Trigonal NaGaF4 from first principles

NaGaF4 was derived from NaInF4 (R-3m; itself made from CaF2 by substitution) by replacing In by Ga.

Method
GPAW relaxed the cell in LDA, with GPAW's LDA PAW data sets, plane waves to 600 eV, Gaussian smearing of 0.02 eV. That geometry also served for G0W0@PBE (VASP) and r2SCAN (GPAW). A copy was also relaxed with the machine-learned potential PET-MAD-S 1.6.

Computing times, on virtual CPUs of a shared server
Method | k-points | One run
LDA (GPAW) | 7×7×7 | 64 s on 2 CPUs
r2SCAN (GPAW) | 7×7×7 | 3.6 min on 2 CPUs
HSE06@PBE (GPAW) | 4×4×4 | 94 s on 2 CPUs
G0W0@PBE (VASP) | 3×3×3 | not given
PET-MAD-S 1.6 | n/a | under 1 s on 1 CPU
One run is the wall time to compute the 6-atom cell from scratch, at fixed geometry with those k-points, plus any analysis of its bands, orbitals and charges, which differs between methods.

A machine-learned potential finds that this structure, once disturbed, distorts and gains at least 161 meV per atom. The G0W0@PBE k-mesh misses a band edge, which was reached by a step of 0.21 eV along the LDA bands.

Structure
data_NaGaF4
_symmetry_space_group_name_H-M 'R-3m'
_symmetry_Int_Tables_number 166
_cell_length_a 3.579
_cell_length_b 3.579
_cell_length_c 17.174
_cell_angle_alpha 90
_cell_angle_beta 90
_cell_angle_gamma 120
loop_
_atom_site_label
_atom_site_fract_x
_atom_site_fract_y
_atom_site_fract_z
F1 0 0 0.1407
F2 0 0 0.3914
Na1 0 0 0
Ga1 0 0 0.5

Na has 8 F at 2.29 to 2.42 Å; Ga has 8 F at 1.86 to 2.11 Å.

Stability
At 0 K, LDA finds it unstable against strain.

Properties
Property | Method and value
Band gap (eV) | LDA gives 4.40, G0W0@PBE gives 8.22, r2SCAN gives 5.37
Formation energy (eV/atom) | LDA gives −2.781, PET-MAD-S 1.6 gives −2.834
Volume per atom (Å³) | LDA gives 10.59, PET-MAD-S 1.6 gives 11.10
Harmonic-mean electron mass (m_e) | LDA gives 0.534
Highest TO phonon at Γ (cm⁻¹) | LDA gives 593, PET-MAD-S 1.6 gives 577

In LDA the gap is indirect; the valence edge is mainly F p; the conduction edge is mainly Ga s, F s and F p.